Relaxed structures: Zr2FeRh

The crystal structure of Zr2FeRh was changed from Cmmm to P4/mmm or Fm-3m. The composition was held, and the atoms and the lattice relaxed within each structure's symmetry.

Zr2FeRh (P4/mmm), spin-polarized, relaxed in PBEsol (VASP):
{"group": "P4/mmm", "cell": {"a": 3.203, "c": 6.378}, "sites": [["Fe", "1c", 0.5, 0.5, 0], ["Rh", "1d", 0.5, 0.5, 0.5], ["Zr", "2g", 0, 0, 0.2402]]}

Zr2FeRh (Fm-3m), spin-polarized, relaxed in PBEsol (VASP):
{"group": "Fm-3m", "cell": {"a": 6.405}, "sites": [["Fe", "4a", 0, 0, 0], ["Rh", "4b", 0, 0, 0.5], ["Zr", "8c", 0.25, 0.25, 0.25]]}
